Mg6In2Ga (P-62m)

The starting structure is a calculated one from the Alexandria database (agm003489907).

Method
Structure relaxed by r2SCAN in our DFT code. Relaxed separately: the machine-learned potential PET-OMat-S.

Computing times, on virtual CPUs of a shared AMD EPYC server
Method | k-points | One run
r2SCAN (our DFT code) | 4×4×8 | 44 s on 1 CPU
r2SCAN (VASP) | 4×4×8 | not given
r2SCAN+SOC (our DFT code) | 4×4×8 | 70 s on 1 CPU
HSE06 (our DFT code) | 4×4×8 | 73 s on 4 CPUs
HSEsol+SOC (our DFT code) | 4×4×8 | 3.4 min on 12 CPUs
PET-OMat-S | n/a | under 1 s on 1 CPU
One run is the wall time to compute the 9-atom cell from scratch, at fixed geometry with those k-points, plus any analysis of its bands, orbitals and charges, which differs between methods.

The density of states is a broadened average over interpolated bands, and can be 20% or more from the value at the Fermi level itself.

Structure
The crystal is hexagonal (P-62m). Its primitive cell in POSCAR format:
Mg6In2Ga
1.0
8.0364 0 0
-4.0182 6.9597 0
0 0 3.4842
Mg Ga In
6 1 2
Direct
0 0.7303 0
0.7303 0 0
0.2697 0.2697 0
0 0.3684 0.5
0.3684 0 0.5
0.6316 0.6316 0.5
0 0 0.5
0.6667 0.3333 0
0.3333 0.6667 0

Properties
Property | r2SCAN | PET-OMat-S
Formation energy (eV/atom) | −0.143 | −0.117
Volume per atom (Å³) | 21.65 | 22.19
Bulk modulus (GPa) | n/a | 42
Density of states at E_F (states/eV per atom) | 0.33 | n/a

It has no band gap in r2SCAN. It has none in HSE06 or HSEsol+SOC either.

Stability
At 0 K, PET-OMat-S finds no imaginary vibration in a supercell of 36 atoms.